TiNi2B2 (I4/mmm)

This crystal was built from HfNi2B2 (I4/mmm) by replacing Hf by Ti.

Method
Structure relaxed by r2SCAN in our DFT code. Relaxed separately: PBEsol (our DFT code).

Computing times, on virtual CPUs of a shared AMD EPYC server
Method | k-points | One run
r2SCAN (our DFT code) | 11×11×11 | 21 s on 1 CPU
PBEsol (our DFT code) | 11×11×11 | 27 s on 1 CPU
rMS-RPBEl (VASP) | 11×11×11 | not given
r2SCAN+rVV10 (our DFT code) | 11×11×11 | 22 s on 1 CPU
HSE06 (our DFT code) | 9×9×9 | 32 s on 4 CPUs
HSE12+SOC (our DFT code) | 9×9×9 | 82 s on 12 CPUs
RPA@r2SCAN (VASP) | n/a | not given
One run is the wall time to compute the 5-atom cell from scratch, at fixed geometry with those k-points, plus any analysis of its bands, orbitals and charges, which differs between methods. The RPA's time for a cell covers about twenty starts of its program, on the primitive cell and several k-meshes, which count as one run.

The properties listed below are for a state with no moment on Ni. The plasma energy is the unscreened one, from the bands' slopes on the Fermi surface, which was sampled on a fine grid of its own, and not on the k-mesh. It is not the plasmon's energy, which is shifted by transitions between bands. Among metals that have been measured, Drude fits to optical data mostly come within 10% of such values for simple and noble metals. They are up to about 40% lower for transition metals and their compounds, and lower still for strongly correlated ones. The mean over directions is a root mean square, and can be far from the value in any one direction: here the values in the basal plane and along c differ by a factor of up to 1.6. The resistivity is only the part that phonons cause in a perfect, ordered crystal, by the Boltzmann equation with harmonic phonons and no thermal expansion. In tests, half of 74 compounds measured 1.1 to 2 times r2SCAN's value, or 1.2 to 2.1 times PBEsol's, in part from their defects. A quarter measured more, carbides often several times as much, and a few about a third less than was computed. The mean over directions is the inverse of the mean conductivity, and is near a polycrystal's value.

Structure
Tetragonal, I4/mmm (No. 139), with a = 3.311 Å, c = 8.549 Å
B 4e (0, 0, 0.400)
Ni 4d (0, 1/2, 1/4)
Ti 2a (0, 0, 0)

Properties
Property | r2SCAN | PBEsol
Formation energy (eV/atom) | −0.617 | −0.646
Volume per atom (Å³) | 9.37 | 9.28
Resistivity from phonons at 300 K (mean over directions), in μΩ cm | 14.9 | 14.6
Drude plasma energy (mean over directions), in eV | 4.98 | 4.91

It has no band gap in r2SCAN, and the states at the Fermi level are mainly Ni d and Ti d. It has none in HSE06 or HSE12+SOC either.

Stability
At 0 K, r2SCAN finds no imaginary vibration in a supercell of 320 atoms. The RPA's numerical error is about 5 meV per atom in a crystal with a clear gap and 15 in one without, or at times three times that, so it doesn't resolve smaller differences. Its formation energies count from magnetic elements whose own energies can be 0.1 to 0.2 eV per atom off. In RPA@r2SCAN (VASP), at the r2SCAN geometry, this crystal's formation energy from the elements is −0.533 eV/atom.